Relaxed structures from a DFT study of H on As's site in BAs (F-43m)

They can include metastable forms and reference structures, such as a clean host or a free molecule. Learned potentials proposed many of the starting structures, and made any amorphous part.

A periodic cell (As26B27H), relaxed in HSE06:
54
Lattice="-7.1767 0 7.1767 0 7.1767 7.1767 -7.1767 7.1767 0" pbc="T T T"
B -4.79 2.404 2.388
B -0.104 2.507 2.442
B -7.171 4.796 2.393
B -4.743 7.135 2.427
As -3.589 3.594 3.578
As -5.969 5.984 3.581
As -8.354 8.367 3.552
B -2.392 2.403 4.777
B -4.789 4.795 4.775
B -7.17 7.182 4.773
As -6.004 3.609 5.963
As -8.386 6.002 5.963
As -3.594 5.99 5.971
As -10.791 8.369 5.992
As -5.985 8.382 5.966
As -8.37 10.769 5.972
B -4.738 2.508 7.07
B -0.117 7.12 7.057
B -11.96 4.799 7.184
B -7.188 4.808 7.167
B -2.396 4.793 7.163
B -9.581 7.181 7.184
B -4.79 7.188 7.17
B -7.178 9.575 7.174
As -8.381 3.603 8.348
As -10.764 5.983 8.383
As -5.989 5.995 8.358
As -8.381 8.383 8.361
As -3.597 8.387 8.359
As -10.795 10.756 8.383
As -5.985 10.777 8.362
As -8.357 13.191 8.386
H -12.601 7.812 8.907
B -9.569 4.789 9.56
B -4.795 4.802 9.561
B -7.183 7.189 9.563
B -2.404 7.193 9.56
B -9.579 9.569 9.568
As -13.15 10.756 10.732
As -8.386 10.782 10.746
As -8.373 5.986 10.753
As -10.766 8.367 10.756
As -5.989 8.387 10.753
As -10.774 13.172 10.751
B -11.963 9.568 11.948
B -7.188 9.586 11.945
B -7.181 4.79 11.953
B -9.577 7.184 11.95
B -4.795 7.193 11.953
B -9.579 11.976 11.953
As -8.388 8.404 13.139
As -10.78 10.781 13.139
As -13.148 13.183 13.164
B -9.586 9.586 14.345

A periodic cell (As26B27H, charge -1, net moment 1 μB), relaxed in HSE06:
54
Lattice="-7.1767 0 7.1767 0 7.1767 7.1767 -7.1767 7.1767 0" pbc="T T T"
B -2.383 0.011 2.387
B -4.782 2.399 2.387
B -0.065 2.478 2.445
B -7.172 4.798 2.394
B -4.771 7.157 2.423
As -3.579 3.593 3.579
As -5.967 5.985 3.584
As -8.345 8.382 3.557
B -9.574 4.794 4.78
B -4.793 4.788 4.778
B -7.175 7.178 4.777
B -9.564 9.556 4.777
As -5.992 3.594 5.971
As -8.381 5.995 5.972
As -3.585 5.982 5.971
As -10.792 8.375 5.988
As -5.981 8.378 5.967
As -8.369 10.769 5.964
B -4.764 2.459 7.096
B -9.563 2.404 7.173
B -11.961 4.801 7.178
B -7.186 4.791 7.172
B -9.587 7.179 7.181
B -4.784 7.182 7.173
B -7.178 9.574 7.175
B -9.565 11.962 7.184
As -8.361 3.586 8.373
As -10.779 5.994 8.387
As -5.984 5.983 8.36
As -8.383 8.378 8.362
As -3.582 8.381 8.36
As -10.802 10.742 8.37
As -5.981 10.776 8.362
As -8.34 13.195 8.365
H -12.65 7.845 8.931
B -9.571 4.791 9.545
B -4.791 4.787 9.568
B -7.182 7.181 9.565
B -9.582 9.568 9.569
As -13.167 10.756 10.742
As -8.381 10.775 10.746
As -10.765 13.166 10.747
As -8.374 5.976 10.756
As -10.772 8.364 10.756
As -5.984 8.381 10.752
B -7.185 9.58 11.95
B -9.572 7.193 11.952
B -4.787 7.181 11.954
B -11.96 9.574 11.953
B -14.331 11.965 11.955
As -8.368 8.382 13.148
As -10.77 10.774 13.149
As -13.16 13.178 13.156
B -7.229 7.145 14.263

A periodic cell (As26B27H, charge -2, net moment 2 μB), relaxed in HSE06:
54
Lattice="-7.1767 0 7.1767 0 7.1767 7.1767 -7.1767 7.1767 0" pbc="T T T"
B -2.392 0.011 2.39
B -4.79 2.405 2.387
B -7.185 4.807 2.39
B -4.767 7.161 2.41
As -8.347 8.402 3.536
As -3.583 3.598 3.578
As -5.971 5.992 3.572
B -4.796 0.016 4.796
B -7.187 2.408 4.79
B -9.581 4.802 4.78
B -4.808 4.794 4.775
B -7.184 7.188 4.764
B -9.566 9.55 4.772
As -5.973 3.586 5.987
As -8.381 6 5.969
As -3.589 5.986 5.964
As -10.801 8.4 5.996
As -5.988 8.384 5.96
As -8.379 10.776 5.958
B -4.766 2.456 7.131
B -0.064 7.158 7.125
B -9.57 2.408 7.168
B -11.97 4.811 7.174
B -7.187 4.789 7.168
B -9.59 7.189 7.174
B -4.789 7.187 7.165
B -7.185 9.582 7.168
B -9.571 11.969 7.191
As -8.354 3.574 8.375
As -10.774 5.995 8.38
As -5.987 5.988 8.357
As -8.386 8.386 8.361
As -3.591 8.384 8.358
As -10.799 10.758 8.351
As -5.989 10.783 8.361
As -8.361 13.195 8.353
H -12.632 7.844 8.898
B -9.569 4.788 9.538
B -7.203 2.426 9.557
B -4.791 4.788 9.566
B -7.184 7.187 9.563
B -9.586 9.583 9.566
As -10.775 8.371 10.746
As -13.183 10.746 10.713
As -8.379 5.98 10.754
As -5.99 8.387 10.76
As -8.382 10.779 10.754
As -10.78 13.176 10.755
B -9.577 7.205 11.948
B -11.969 9.582 11.94
B -14.33 11.964 11.949
As -10.781 10.779 13.145
As -8.369 8.373 13.161
As -13.181 13.196 13.171

A periodic cell (As26B27H, charge +2), relaxed in DD-RSH-CAM:
54
Lattice="-7.1767 0 7.1767 0 7.1767 7.1767 -7.1767 7.1767 0" pbc="T T T"
B -2.41 2.387 0.022
B -2.408 0.011 2.404
B -4.782 2.393 2.41
B -7.163 4.768 2.404
B -2.389 4.789 2.43
B -0.232 2.624 2.626
B -4.551 6.942 2.628
As -3.589 3.587 3.597
As -6.008 5.967 3.617
As -8.382 8.341 3.614
B -4.773 0.018 4.787
B -7.159 2.404 4.787
B -2.397 2.416 4.811
B -9.565 4.789 4.792
B -4.763 4.776 4.813
B -0.023 4.791 4.801
B -2.387 7.149 4.802
B -7.165 7.186 4.82
B -4.797 9.557 4.813
As -5.977 3.586 5.996
As -8.374 5.98 5.989
As -3.589 5.988 6.002
As -10.765 8.376 5.995
As -5.979 8.373 6.006
As -8.363 10.764 6.001
B -0.196 6.979 6.982
B -4.778 2.399 7.177
B -7.159 4.798 7.183
B -2.393 4.781 7.175
B -9.555 7.194 7.183
B -4.783 7.179 7.198
B -7.174 9.568 7.198
B -4.79 11.943 7.197
H -12.664 8.862 7.896
As -8.382 3.606 8.342
As -10.747 5.973 8.34
As -5.98 5.986 8.383
As -8.367 8.373 8.383
As -3.597 8.376 8.385
As -10.765 10.764 8.389
As -5.976 10.755 8.384
As -8.37 13.158 8.428
B -4.778 4.795 9.567
B -7.169 7.185 9.579
B -9.557 9.576 9.568
As -8.363 5.99 10.769
As -10.749 8.407 10.783
As -5.978 8.375 10.772
As -13.125 10.779 10.782
As -8.372 10.764 10.774
As -10.767 13.157 10.774
As -8.378 8.412 13.155
As -10.761 10.769 13.156
As -13.12 13.152 13.154

A periodic cell (As26B27H, charge +1, net moment 1 μB), relaxed in DD-RSH-CAM:
54
Lattice="-7.1767 0 7.1767 0 7.1767 7.1767 -7.1767 7.1767 0" pbc="T T T"
B -4.779 4.785 0.012
B -4.787 2.402 2.391
B -7.165 4.783 2.397
B -0.176 2.574 2.544
As -3.592 3.599 3.578
As -5.977 5.995 3.571
As -8.368 8.351 3.579
B -2.394 2.415 4.777
B -9.572 4.792 4.779
B -4.785 4.804 4.769
B -0.015 4.791 4.777
B -7.166 7.176 4.786
B -4.78 9.563 4.785
As -6.011 3.612 5.961
As -8.38 5.99 5.967
As -3.596 5.992 5.969
As -10.763 8.348 5.976
As -5.983 8.379 5.971
As -8.367 10.765 5.973
B -4.631 2.567 6.998
B -0.174 7.02 6.993
B -7.181 4.807 7.18
B -2.395 4.791 7.15
B -9.566 7.175 7.189
B -4.788 7.186 7.173
B -7.175 9.571 7.176
B -2.409 9.578 7.181
As -8.393 3.615 8.349
As -10.777 5.997 8.375
As -5.985 5.997 8.363
As -8.373 8.38 8.364
As -3.6 8.383 8.363
As -10.766 10.768 8.396
As -5.983 10.768 8.364
As -8.371 13.162 8.397
H -12.656 7.874 8.87
B -9.585 4.806 9.566
B -4.795 4.803 9.559
B -11.958 7.173 9.565
B -7.181 7.184 9.567
B -2.406 7.193 9.559
B -9.565 9.562 9.573
As -10.776 8.375 10.747
As -5.984 8.382 10.749
As -8.377 5.989 10.754
As -13.133 10.765 10.757
As -8.377 10.774 10.753
As -10.768 13.165 10.753
B -9.584 7.178 11.945
B -4.793 7.19 11.946
B -7.176 9.574 11.946
As -8.389 8.411 13.139
As -10.77 10.776 13.144
As -13.129 13.156 13.15

A periodic cell (As26B27H), relaxed in DD-RSH-CAM:
54
Lattice="-7.1767 0 7.1767 0 7.1767 7.1767 -7.1767 7.1767 0" pbc="T T T"
B -4.79 2.403 2.388
B -0.102 2.504 2.441
B -7.17 4.796 2.394
B -4.752 7.143 2.418
As -3.589 3.595 3.578
As -5.968 5.986 3.579
As -8.353 8.366 3.551
B -2.391 2.402 4.777
B -4.79 4.795 4.774
B -7.17 7.181 4.773
As -6.004 3.608 5.964
As -8.385 6.002 5.963
As -3.594 5.989 5.971
As -10.791 8.368 5.993
As -5.985 8.382 5.966
As -8.37 10.768 5.972
B -4.739 2.505 7.072
B -0.114 7.121 7.06
B -11.96 4.799 7.185
B -7.188 4.808 7.168
B -2.395 4.793 7.164
B -9.581 7.18 7.185
B -4.79 7.188 7.17
B -7.178 9.575 7.175
As -8.38 3.602 8.349
As -10.766 5.986 8.384
As -5.989 5.995 8.359
As -8.381 8.382 8.361
As -3.597 8.386 8.359
As -10.795 10.755 8.384
As -5.985 10.777 8.362
As -8.357 13.191 8.386
H -12.61 7.821 8.899
B -9.569 4.79 9.559
B -4.795 4.802 9.562
B -7.183 7.188 9.564
B -2.404 7.192 9.561
B -9.578 9.568 9.569
As -13.149 10.755 10.731
As -8.386 10.781 10.746
As -8.373 5.986 10.753
As -10.768 8.366 10.754
As -5.989 8.386 10.753
As -10.774 13.172 10.752
B -9.577 7.185 11.949
B -11.963 9.567 11.949
B -7.187 9.586 11.945
B -7.18 4.79 11.953
B -4.794 7.192 11.954
B -9.579 11.976 11.954
As -8.387 8.403 13.14
As -10.78 10.781 13.139
As -13.147 13.183 13.165
B -9.585 9.586 14.346

A periodic cell (As26B27H, charge -1, net moment 1 μB), relaxed in DD-RSH-CAM:
54
Lattice="-7.1767 0 7.1767 0 7.1767 7.1767 -7.1767 7.1767 0" pbc="T T T"
B -2.382 0.011 2.388
B -4.782 2.399 2.388
B -0.057 2.469 2.436
B -7.171 4.799 2.394
B -4.777 7.164 2.418
As -3.578 3.593 3.578
As -5.966 5.987 3.582
As -8.342 8.382 3.554
B -9.574 4.794 4.781
B -4.794 4.788 4.777
B -7.175 7.178 4.777
B -9.563 9.554 4.777
As -5.992 3.593 5.972
As -8.381 5.995 5.972
As -3.585 5.982 5.971
As -10.794 8.374 5.989
As -5.981 8.378 5.967
As -8.369 10.768 5.964
B -4.769 2.454 7.099
B -9.563 2.404 7.173
B -11.961 4.802 7.179
B -7.187 4.791 7.173
B -9.587 7.179 7.182
B -4.784 7.181 7.174
B -7.178 9.573 7.176
B -9.565 11.962 7.185
As -8.358 3.582 8.375
As -10.781 5.996 8.388
As -5.984 5.983 8.361
As -8.383 8.378 8.362
As -3.582 8.381 8.36
As -10.806 10.738 8.372
As -5.981 10.776 8.362
As -8.336 13.199 8.366
H -12.655 7.851 8.927
B -9.57 4.791 9.543
B -4.792 4.786 9.569
B -7.183 7.181 9.565
B -9.582 9.567 9.57
As -13.169 10.752 10.739
As -8.381 10.776 10.745
As -10.765 13.166 10.746
As -8.374 5.975 10.756
As -10.774 8.363 10.754
As -5.984 8.381 10.752
B -7.186 9.58 11.949
B -9.572 7.194 11.951
B -4.787 7.18 11.954
B -11.96 9.574 11.953
B -14.329 11.964 11.955
As -8.367 8.382 13.149
As -10.771 10.774 13.149
As -13.16 13.181 13.159
B -7.222 7.155 14.269

A periodic cell (As26B27H, charge -2, net moment 2 μB), relaxed in DD-RSH-CAM:
54
Lattice="-7.1767 0 7.1767 0 7.1767 7.1767 -7.1767 7.1767 0" pbc="T T T"
B -2.392 0.011 2.391
B -4.789 2.405 2.388
B -7.185 4.807 2.39
B -4.774 7.168 2.403
As -8.345 8.402 3.535
As -3.583 3.598 3.579
As -5.97 5.994 3.57
B -4.796 0.016 4.797
B -7.186 2.407 4.791
B -9.581 4.801 4.781
B -4.809 4.794 4.774
B -7.183 7.188 4.764
B -9.565 9.548 4.772
As -5.972 3.585 5.988
As -8.38 6.001 5.969
As -3.589 5.985 5.963
As -10.802 8.4 5.998
As -5.988 8.384 5.959
As -8.379 10.776 5.957
B -4.771 2.451 7.136
B -0.059 7.163 7.13
B -9.57 2.408 7.168
B -11.97 4.812 7.175
B -7.186 4.788 7.169
B -9.59 7.189 7.175
B -4.789 7.187 7.165
B -7.185 9.582 7.168
B -9.571 11.969 7.193
As -8.352 3.572 8.376
As -10.777 5.997 8.381
As -5.987 5.987 8.357
As -8.386 8.386 8.361
As -3.59 8.384 8.358
As -10.8 10.756 8.351
As -5.989 10.783 8.361
As -8.359 13.196 8.353
H -12.64 7.852 8.891
B -9.569 4.788 9.537
B -7.198 2.421 9.553
B -4.791 4.788 9.566
B -7.184 7.186 9.564
B -9.586 9.583 9.566
As -10.777 8.37 10.743
As -13.184 10.744 10.712
As -8.378 5.979 10.754
As -5.99 8.387 10.76
As -8.381 10.779 10.754
As -10.78 13.176 10.755
B -9.577 7.206 11.947
B -11.969 9.582 11.94
B -14.328 11.963 11.949
As -10.782 10.779 13.145
As -8.367 8.372 13.162
As -13.182 13.198 13.172
